CdSnTeSe (P-6m2)

This crystal was derived from CdGeSSe (P-6m2; itself made from InSe by substitution) by replacing S by Te, then replacing Ge by Sn.

rev-vdW-DF2: plane-wave DFT (VASP), gave the structure

Computing times, on virtual CPUs of a shared server
Method | k-points | One run
rev-vdW-DF2 (VASP) | 9×9×3 | 2.7 min on 6 CPUs
TPSS (VASP) | 9×9×3 | 22 min on 2 CPUs
One run is the wall time to compute the 8-atom cell from scratch, at fixed geometry with those k-points, plus any analysis of its bands, orbitals and charges, which differs between methods.

The density of states is a broadened average over interpolated bands, and can be 20% or more from the value at the Fermi level itself. The orbitals' densities at the program's own Fermi level add up to more than the rev-vdW-DF2 density of states. Two such values in three are over 10% too low, and some by half.

The crystal is hexagonal, P-6m2 (No. 187), with a = 4.948 Å, c = 13.818 Å. Its sites are Te 2g (0, 0, 0.1388); Sn 2g (0, 0, 0.3624); Se 2i (2/3, 1/3, 0.3725); Cd 2i (2/3, 1/3, 0.1775).

Property | rev-vdW-DF2
Formation energy (eV/atom) | −0.227
Volume per atom (Å³) | 36.62
Density of states at E_F (states/eV per atom) | 0.09

It has no band gap in rev-vdW-DF2.